Relaxed structures: TaPd2

In TaPd2, one Ta atom in 9 was replaced by Ti or Hf. All runs used one cell of 27 atoms, in which the atoms and the lattice relaxed.

TaPd2 (Immm), relaxed in vdW-DF2 (VASP):
{"group": "Immm", "cell": {"a": 2.981, "b": 3.96, "c": 8.721}, "sites": [["Pd", "4i", 0, 0, 0.3358], ["Ta", "2a", 0, 0, 0]]}

TaPd2 (Immm), relaxed in r2SCAN+SOC (our DFT code):
{"group": "Immm", "cell": {"a": 2.887, "b": 3.825, "c": 8.439}, "sites": [["Pd", "4i", 0, 0, 0.335], ["Ta", "2a", 0, 0, 0]]}

Ti substituting for Ta in TaPd2 (Immm), 1 in 9, relaxed in r2SCAN (our DFT code):
{"group": "Immm", "cell": {"a": 8.457, "b": 8.687, "c": 11.391}, "sites": [["Pd", "4e", 0.1643, 0.5, 0.5], ["Pd", "8m", 0.1649, 0.5, 0.1671], ["Pd", "8n", 0.1647, 0.1662, 0.5], ["Pd", "16o", 0.1644, 0.1671, 0.1655], ["Ta", "4g", 0, 0.3334, 0], ["Ta", "4i", 0, 0, 0.332], ["Ta", "8l", 0, 0.3329, 0.3334], ["Ti", "2a", 0, 0, 0]]}

Ti substituting for Ta in TaPd2 (Immm), 1 in 9, relaxed in PBEsol (our DFT code):
{"group": "Immm", "cell": {"a": 8.383, "b": 8.565, "c": 11.444}, "sites": [["Pd", "4e", 0.1647, 0.5, 0.5], ["Pd", "8m", 0.1652, 0.5, 0.1669], ["Pd", "8n", 0.165, 0.1665, 0.5], ["Pd", "16o", 0.1648, 0.1668, 0.1656], ["Ta", "4g", 0, 0.3329, 0], ["Ta", "4i", 0, 0, 0.3322], ["Ta", "8l", 0, 0.333, 0.3333], ["Ti", "2a", 0, 0, 0]]}

Ti substituting for Ta in TaPd2 (Immm), 1 in 9, relaxed in vdW-DF2 (VASP):
{"group": "Immm", "cell": {"a": 8.74, "b": 9.023, "c": 11.726}, "sites": [["Pd", "4e", 0.1631, 0.5, 0.5], ["Pd", "8m", 0.1639, 0.5, 0.1675], ["Pd", "8n", 0.1637, 0.166, 0.5], ["Pd", "16o", 0.1632, 0.1671, 0.1653], ["Ta", "4g", 0, 0.3342, 0], ["Ta", "4i", 0, 0, 0.3319], ["Ta", "8l", 0, 0.3326, 0.3334], ["Ti", "2a", 0, 0, 0]]}

Ti substituting for Ta in TaPd2 (Immm), 1 in 9, relaxed in r2SCAN+SOC (our DFT code):
{"group": "Immm", "cell": {"a": 8.453, "b": 8.748, "c": 11.323}, "sites": [["Pd", "4e", 0.164, 0.5, 0.5], ["Pd", "8m", 0.1647, 0.5, 0.167], ["Pd", "8n", 0.1645, 0.1662, 0.5], ["Pd", "16o", 0.1642, 0.1671, 0.1656], ["Ta", "4g", 0, 0.3331, 0], ["Ta", "4i", 0, 0, 0.3321], ["Ta", "8l", 0, 0.3329, 0.3334], ["Ti", "2a", 0, 0, 0]]}

Hf substituting for Ta in TaPd2 (Immm), 1 in 9, relaxed in r2SCAN (our DFT code):
{"group": "Immm", "cell": {"a": 8.48, "b": 8.775, "c": 11.374}, "sites": [["Hf", "2a", 0, 0, 0], ["Pd", "4e", 0.1627, 0.5, 0.5], ["Pd", "8m", 0.1653, 0.5, 0.17], ["Pd", "8n", 0.1647, 0.1643, 0.5], ["Pd", "16o", 0.165, 0.17, 0.1662], ["Ta", "4g", 0, 0.3408, 0], ["Ta", "4i", 0, 0, 0.331], ["Ta", "8l", 0, 0.3319, 0.3345]]}

Hf substituting for Ta in TaPd2 (Immm), 1 in 9, relaxed in PBEsol (our DFT code):
{"group": "Immm", "cell": {"a": 8.406, "b": 8.627, "c": 11.454}, "sites": [["Hf", "2a", 0, 0, 0], ["Pd", "4e", 0.1631, 0.5, 0.5], ["Pd", "8m", 0.1655, 0.5, 0.1689], ["Pd", "8n", 0.1651, 0.1652, 0.5], ["Pd", "16o", 0.1656, 0.1692, 0.1665], ["Ta", "4g", 0, 0.3397, 0], ["Ta", "4i", 0, 0, 0.3315], ["Ta", "8l", 0, 0.3323, 0.3341]]}

Hf substituting for Ta in TaPd2 (Immm), 1 in 9, relaxed in vdW-DF2 (VASP):
{"group": "Immm", "cell": {"a": 8.764, "b": 9.111, "c": 11.707}, "sites": [["Hf", "2a", 0, 0, 0], ["Pd", "4e", 0.1617, 0.5, 0.5], ["Pd", "8m", 0.1643, 0.5, 0.1708], ["Pd", "8n", 0.1637, 0.1638, 0.5], ["Pd", "16o", 0.1637, 0.1701, 0.1657], ["Ta", "4g", 0, 0.3421, 0], ["Ta", "4i", 0, 0, 0.3306], ["Ta", "8l", 0, 0.3313, 0.3346]]}

Hf substituting for Ta in TaPd2 (Immm), 1 in 9, relaxed in r2SCAN+SOC (our DFT code):
{"group": "Immm", "cell": {"a": 8.476, "b": 8.871, "c": 11.267}, "sites": [["Hf", "2a", 0, 0, 0], ["Pd", "4e", 0.1625, 0.5, 0.5], ["Pd", "8m", 0.1651, 0.5, 0.1702], ["Pd", "8n", 0.1644, 0.1639, 0.5], ["Pd", "16o", 0.1647, 0.1704, 0.1662], ["Ta", "4g", 0, 0.3401, 0], ["Ta", "4i", 0, 0, 0.3308], ["Ta", "8l", 0, 0.3318, 0.3346]]}
